Relaxed structures: YAl2N3

Films of YAl2N3 with (100) faces were cut to different thicknesses. Each has the bulk's composition, and bare surfaces. Indices refer to the conventional cell of the ordered crystal (P21/m). The in-plane lattice was held at the bulk's, and all atoms relaxed.

The (100) surface of YAl2N3 (P21/m), 5.6 Å film, relaxed in r2SCAN:
12
Lattice="3.0471 0 0 0 7.5172 0 0 0 17.6564" pbc="T T F"
Y 2.285 2.519 6.677
N 2.285 6.269 6.955
Al 0.762 7.061 7.607
N 0.762 3.651 7.66
N 2.285 1.16 8.312
Al 2.285 4.96 8.312
Al 0.762 2.358 9.345
N 0.762 6.157 9.344
Al 2.285 0.257 10.049
N 2.285 3.666 9.997
N 0.762 1.049 10.701
Y 0.762 4.798 10.979

The (100) surface of YAl2N3 (P21/m), 5.6 Å film, relaxed in PBEsol:
12
Lattice="3.0503 0 0 0 7.4997 0 0 0 17.6564" pbc="T T F"
Y 2.288 2.515 6.678
N 2.288 6.245 6.96
Al 0.763 7.067 7.609
N 0.763 3.636 7.662
N 2.288 1.141 8.294
Al 2.288 4.946 8.322
Al 0.763 2.354 9.335
N 0.763 6.159 9.362
Al 2.288 0.233 10.048
N 2.288 3.664 9.994
N 0.763 1.055 10.697
Y 0.763 4.785 10.978

The (100) surface of YAl2N3 (P21/m), 11.1 Å film, relaxed in r2SCAN:
24
Lattice="3.0471 0 0 0 7.5172 0 0 0 23.2223" pbc="T T F"
Y 2.285 2.747 6.618
N 2.285 5.604 6.635
Al 0.762 6.739 6.96
N 2.285 0.66 7.337
N 0.762 3.503 7.92
Al 2.285 4.965 8.385
N 0.762 6.237 9.083
Al 2.285 0.197 9.155
Al 0.762 2.888 9.62
N 0.762 1.133 10.279
N 2.285 3.842 10.268
Y 0.762 5.357 11.231
Y 2.285 1.76 11.991
N 2.285 5.984 12.944
N 0.762 3.275 12.954
Al 2.285 4.229 13.603
N 2.285 0.881 14.139
Al 0.762 6.92 14.068
Al 0.762 2.152 14.837
N 2.285 3.614 15.303
N 0.762 6.457 15.885
Al 2.285 0.378 16.262
N 0.762 1.514 16.587
Y 0.762 4.37 16.604

The (100) surface of YAl2N3 (P21/m), 11.1 Å film, relaxed in PBEsol:
24
Lattice="3.0503 0 0 0 7.4997 0 0 0 23.2223" pbc="T T F"
Y 2.288 2.745 6.633
N 2.288 5.602 6.652
Al 0.763 6.739 6.99
N 2.288 0.674 7.369
N 0.763 3.506 7.915
Al 2.288 4.956 8.408
N 0.763 6.221 9.105
Al 2.288 0.195 9.191
Al 0.763 2.865 9.617
N 0.763 1.12 10.307
N 2.288 3.83 10.274
Y 0.763 5.332 11.233
Y 2.288 1.769 11.989
N 0.763 3.271 12.949
N 2.288 5.981 12.915
Al 2.288 4.235 13.606
Al 0.763 6.906 14.031
N 2.288 0.88 14.117
Al 0.763 2.145 14.814
N 2.288 3.594 15.307
N 0.763 6.427 15.854
Al 2.288 0.361 16.233
N 0.763 1.498 16.57
Y 0.763 4.355 16.59

The (100) surface of YAl2N3 (P21/m), 16.7 Å film, relaxed in r2SCAN:
36
Lattice="3.0471 0 0 0 7.5172 0 0 0 28.7882" pbc="T T F"
Y 2.285 2.709 6.566
N 2.285 6.249 6.786
Al 0.762 7.087 7.347
N 0.762 3.773 7.607
N 2.285 1.232 8.081
Al 2.285 5.058 8.277
Al 0.762 2.591 9.224
N 0.762 6.349 9.182
Al 2.285 0.184 9.675
N 2.285 3.677 9.962
N 0.762 1.143 10.579
Y 0.762 5.076 11.091
Y 2.285 2.144 12.004
N 2.285 6.055 12.481
N 0.762 3.536 13.182
Al 0.762 7.05 13.294
N 2.285 0.852 13.856
Al 2.285 4.616 13.938
Al 0.762 2.302 14.85
N 0.762 6.065 14.932
Al 2.285 7.385 15.494
N 2.285 3.381 15.606
N 0.762 0.863 16.307
Y 0.762 4.773 16.784
Y 2.285 1.841 17.697
N 2.285 5.774 18.209
N 0.762 3.24 18.826
Al 0.762 6.734 19.113
N 2.285 0.568 19.606
Al 2.285 4.326 19.565
Al 0.762 1.859 20.511
N 0.762 5.686 20.707
N 2.285 3.144 21.181
Al 2.285 7.347 21.442
N 0.762 0.668 22.002
Y 0.762 4.208 22.222

The (100) surface of YAl2N3 (P21/m), 16.7 Å film, relaxed in PBEsol:
36
Lattice="3.0503 0 0 0 7.4997 0 0 0 28.7882" pbc="T T F"
Y 2.288 2.644 6.634
N 2.288 6.235 6.858
Al 0.763 7.068 7.436
N 0.763 3.735 7.632
N 2.288 1.22 8.2
Al 2.288 5.01 8.333
Al 0.763 2.522 9.265
N 0.763 6.304 9.252
Al 2.288 0.123 9.791
N 2.288 3.637 10.001
N 0.763 1.098 10.679
Y 0.763 5.025 11.128
Y 2.288 2.148 12.035
N 2.288 6.062 12.46
N 0.763 3.535 13.18
Al 0.763 7.061 13.268
N 2.288 0.866 13.886
Al 2.288 4.628 13.949
Al 0.763 2.273 14.84
N 0.763 6.035 14.902
Al 2.288 7.34 15.52
N 2.288 3.366 15.608
N 0.763 0.839 16.328
Y 0.763 4.753 16.753
Y 2.288 1.876 17.66
N 2.288 5.803 18.109
N 0.763 3.264 18.787
Al 0.763 6.778 18.997
N 2.288 0.597 19.536
Al 2.288 4.379 19.523
Al 0.763 1.891 20.455
N 0.763 5.681 20.588
N 2.288 3.166 21.157
Al 2.288 7.333 21.352
N 0.763 0.666 21.93
Y 0.763 4.257 22.154
